VHf3S7Se (P3m1)

This crystal was modelled from VSn3S7Se (P3m1; itself made from SnS2 by substitution) by replacing Sn by Hf.

Our DFT code relaxed the cell in rVV10, with our DFT code's soft PAW datasets, plane waves to 420 eV, Gaussian smearing of 0.1 eV. That geometry also served for the hybrid HSE12s (VASP).

Computing times, on virtual CPUs of a shared Intel Xeon server
Method | k-points | One run
rVV10 (our DFT code) | 10×10×2 | 78 s on 16 CPUs
HSE12s (VASP) | 6×6×1 | not given
HSE06 (VASP) | 6×6×1 | not given
PBEsol+DMFT (w2dynamics) | 10×10×2 | not given
One run is the wall time to compute the 12-atom cell from scratch, at fixed geometry with those k-points, plus any analysis of its bands, orbitals and charges, which differs between methods. DMFT's k-points and times are for primitive cells, which can have fewer atoms, and one run covers its bands and all the iterations of its loop.

A machine-learned potential finds that this structure, once disturbed, distorts and gains at least 10 meV per atom. The formation energy's elemental references include the S8 molecule. HSE12s is a refit of the screened hybrid HSE06, with more exact exchange of half the range. Bulk VHf3S7Se was computed with parallel spins. At its relaxed geometry under rVV10, one antiparallel start ends about 75 meV per magnetic atom higher, and no other order was tried. The geometry comes from the rVV10 functional, which tends to make lattice constants too large, by up to about 3%.

The crystal is trigonal (P3m1). Its primitive cell in POSCAR format:
VHf3S7Se
1.0
1.8061 -3.1283 0
1.8061 3.1283 0
0 0 23.3126
S V Se Hf
7 1 1 3
Direct
0.3333 0.6667 0.0679
0.6667 0.3333 0.1935
0.3333 0.6667 0.3205
0.6667 0.3333 0.4433
0.3333 0.6667 0.5552
0.6667 0.3333 0.678
0.3333 0.6667 0.805
0 0 0.4992
0.6667 0.3333 0.9331
0 0 0.0057
0 0 0.2572
0 0 0.7413

V has 6 S at 2.46 Å.

Property | Method and value
Band gap (eV) | rVV10 gives 0.00, HSE12s gives 0.31
Formation energy (eV/atom) | rVV10 gives −1.419
Spin moment per atom (μB) | rVV10 gives 0.09, HSE12s gives 0.08
Volume per atom (Å³) | rVV10 gives 21.95

It has no band gap in rVV10. Dynamical mean-field theory (PBEsol+DMFT in w2dynamics; U = 4.9 eV and J = 0.64 eV on V d; a static U of 3 eV on S p and 3 eV on Se p) describes the paramagnet at 600 K. Such results depend on U and J, and some true Mott insulators stay metals. The paramagnet is a metal whose quasiparticles are damped, so its mass enhancement is rough. It has a mass enhancement of 2.0 and unscreened d moments of up to 1.1 μB.